Crystal record: Na2HCl (R-3m)

This crystal was modelled from Na2HI (R-3m; itself made from CsI by substitution) by replacing I by Cl.

GPAW relaxed the cell in PBEsol, with GPAW's PBE PAW data sets, plane waves to 450 eV, Gaussian smearing of 0.02 eV. That geometry also served for the hybrid HSE06@PBE (GPAW) and r2SCAN (VASP). A copy was also relaxed with the machine-learned potential MACE-MPA-0.

Computing times, on virtual CPUs of a shared server
Method | k-points | One run
PBEsol (GPAW) | 8×8×8 | 37 s on 2 CPUs
r2SCAN (VASP) | 8×8×8 | not given
HSE06@PBE (GPAW) | 4×4×4 | 90 s on 1 CPU
MACE-MPA-0 | n/a | under 1 s on 1 CPU
One run is the wall time to compute the 4-atom cell from scratch, at fixed geometry with those k-points, plus any analysis of its bands, orbitals and charges, which differs between methods.

The HSE06@PBE k-mesh misses a band edge, which was reached by a step of 0.23 eV along the PBEsol bands. In PBEsol, the valence edge lies off the points of symmetry and was only roughly located, which at times puts the hole mass 10% or more off.

The crystal is trigonal (R-3m). Its primitive cell in POSCAR format:
Na2HCl
1.0
1.8559 3.2145 0
-1.8559 3.2145 0
0 -2.143 6.0854
H Na Cl
1 2 1
Direct
0 0 0
0.2596 0.2596 0.7789
0.7404 0.7404 0.2211
0.5 0.5 0.5

Na has 3 Cl at 2.73 and 3 H at 2.53 Å.

At 0 K, PBEsol finds no imaginary vibration at the zone centre.

Property | Method and value
Band gap (eV) | PBEsol gives 3.90, HSE06@PBE gives 5.10, r2SCAN gives 4.66
Formation energy (eV/atom) | PBEsol gives −0.999, MACE-MPA-0 gives −1.044
Volume per atom (Å³) | PBEsol gives 18.15, MACE-MPA-0 gives 18.44
Bulk modulus (GPa) | PBEsol gives 24, MACE-MPA-0 gives 28
Harmonic-mean electron mass (m_e) | PBEsol gives 0.518, r2SCAN gives 0.540
Harmonic-mean hole mass (m_e) | PBEsol gives 1.99, r2SCAN gives 2.22
Shear modulus (GPa) | PBEsol gives 14, MACE-MPA-0 gives 15
Debye temperature from elasticity (K) | PBEsol gives 345, MACE-MPA-0 gives 354
Highest TO phonon at Γ (cm⁻¹) | PBEsol gives 661, MACE-MPA-0 gives 727

In PBEsol the gap is indirect; the valence edge is mainly H s; the conduction edge is mainly Na s.